Relaxed structures: Ta3Au

In Ta3Au, one Au atom in 8 was replaced by Zn or In. All runs used one cell of 32 atoms, in which the atoms and the lattice relaxed.

Zn substituting for Au in Ta3Au (Pm-3n), 1 in 8, relaxed in r2SCAN:
{"group": "Im-3", "cell": {"a": 10.404}, "sites": [["Au", "6b", 0, 0, 0.5], ["Au", "8c", 0.25, 0.25, 0.25], ["Ta", "24g", 0, 0.2416, 0.1265], ["Ta", "24g", 0, 0.2543, 0.3761], ["Zn", "2a", 0, 0, 0]]}

Zn substituting for Au in Ta3Au (Pm-3n), 1 in 8, relaxed in PBEsol:
{"group": "Im-3", "cell": {"a": 10.34}, "sites": [["Au", "6b", 0, 0, 0.5], ["Au", "8c", 0.25, 0.25, 0.25], ["Ta", "24g", 0, 0.2428, 0.1261], ["Ta", "24g", 0, 0.2538, 0.3757], ["Zn", "2a", 0, 0, 0]]}

Zn substituting for Au in Ta3Au (Pm-3n), 1 in 8, relaxed in r2SCAN+rVV10:
{"group": "Im-3", "cell": {"a": 10.369}, "sites": [["Au", "6b", 0, 0, 0.5], ["Au", "8c", 0.25, 0.25, 0.25], ["Ta", "24g", 0, 0.2418, 0.1265], ["Ta", "24g", 0, 0.2543, 0.376], ["Zn", "2a", 0, 0, 0]]}

Zn substituting for Au in Ta3Au (Pm-3n), 1 in 8, relaxed in HISS:
{"group": "Im-3", "cell": {"a": 10.401}, "sites": [["Au", "6b", 0, 0, 0.5], ["Au", "8c", 0.25, 0.25, 0.25], ["Ta", "24g", 0, 0.2399, 0.1273], ["Ta", "24g", 0, 0.2544, 0.3771], ["Zn", "2a", 0, 0, 0]]}

Zn substituting for Au in Ta3Au (Pm-3n), 1 in 8, relaxed in HSE06:
{"group": "Im-3", "cell": {"a": 10.413}, "sites": [["Au", "6b", 0, 0, 0.5], ["Au", "8c", 0.25, 0.25, 0.25], ["Ta", "24g", 0, 0.2401, 0.1273], ["Ta", "24g", 0, 0.2552, 0.3768], ["Zn", "2a", 0, 0, 0]]}

In substituting for Au in Ta3Au (Pm-3n), 1 in 8, relaxed in r2SCAN:
{"group": "Im-3", "cell": {"a": 10.439}, "sites": [["Au", "6b", 0, 0, 0.5], ["Au", "8c", 0.25, 0.25, 0.25], ["In", "2a", 0, 0, 0], ["Ta", "24g", 0, 0.2476, 0.128], ["Ta", "24g", 0, 0.2532, 0.3768]]}

In substituting for Au in Ta3Au (Pm-3n), 1 in 8, relaxed in PBEsol:
{"group": "Im-3", "cell": {"a": 10.375}, "sites": [["Au", "6b", 0, 0, 0.5], ["Au", "8c", 0.25, 0.25, 0.25], ["In", "2a", 0, 0, 0], ["Ta", "24g", 0, 0.2489, 0.1275], ["Ta", "24g", 0, 0.2527, 0.3764]]}

In substituting for Au in Ta3Au (Pm-3n), 1 in 8, relaxed in r2SCAN+rVV10:
{"group": "Im-3", "cell": {"a": 10.405}, "sites": [["Au", "6b", 0, 0, 0.5], ["Au", "8c", 0.25, 0.25, 0.25], ["In", "2a", 0, 0, 0], ["Ta", "24g", 0, 0.2477, 0.128], ["Ta", "24g", 0, 0.2534, 0.3768]]}

In substituting for Au in Ta3Au (Pm-3n), 1 in 8, relaxed in HISS:
{"group": "Im-3", "cell": {"a": 10.434}, "sites": [["Au", "6b", 0, 0, 0.5], ["Au", "8c", 0.25, 0.25, 0.25], ["In", "2a", 0, 0, 0], ["Ta", "24g", 0, 0.2454, 0.1284], ["Ta", "24g", 0, 0.2541, 0.3775]]}

In substituting for Au in Ta3Au (Pm-3n), 1 in 8, relaxed in HSE06:
{"group": "Im-3", "cell": {"a": 10.446}, "sites": [["Au", "6b", 0, 0, 0.5], ["Au", "8c", 0.25, 0.25, 0.25], ["In", "2a", 0, 0, 0], ["Ta", "24g", 0, 0.2459, 0.1286], ["Ta", "24g", 0, 0.2545, 0.3774]]}
